Relaxed structures: Hf2SnS3Se3

Sheets with different numbers of (001) layers were taken from layered Hf2SnS3Se3, stacked as in the bulk. Indices refer to the conventional cell of the ordered crystal (Cm). Each sheet stands free in vacuum, and its atoms and in-plane lattice relaxed.

A sheet of Hf2SnS3Se3 (Cm), 1 layer, relaxed in PBE+D3(BJ) (VASP):
9
Lattice="9.7756 0.0013 0 -0.6997 3.6305 0 0 0 16.3516" pbc="T T F"
Se 2.115 0.408 6.475
Se 4.982 2.843 6.606
S 8.307 1.601 6.779
Hf 2.812 2.425 8.098
Sn 0.008 0.002 8.16
Hf 6.25 1.204 8.302
S 4.104 0.791 9.559
S 0.763 2.03 9.591
Se 6.962 3.225 9.881

A sheet of Hf2SnS3Se3 (Cm), 2 layers, relaxed in PBE+D3(BJ) (VASP):
18
Lattice="9.7642 0.0008 0 -0.6991 3.6273 0 0 0 22.332" pbc="T T F"
Se 2.125 0.41 6.469
Se 4.953 2.836 6.592
S 8.288 1.597 6.743
Sn 0.007 0.001 8.117
Hf 2.799 2.421 8.117
Hf 6.237 1.202 8.276
S 4.105 0.791 9.565
S 0.738 2.023 9.571
Se 6.958 3.222 9.845
Se 1.97 0.38 12.485
Se 4.824 2.811 12.592
S 8.172 1.575 12.776
Hf 2.667 2.395 14.102
Sn 8.928 3.602 14.176
Hf 6.104 1.176 14.272
S 3.971 0.765 15.555
S 0.624 2.001 15.6
Se 6.803 3.192 15.87
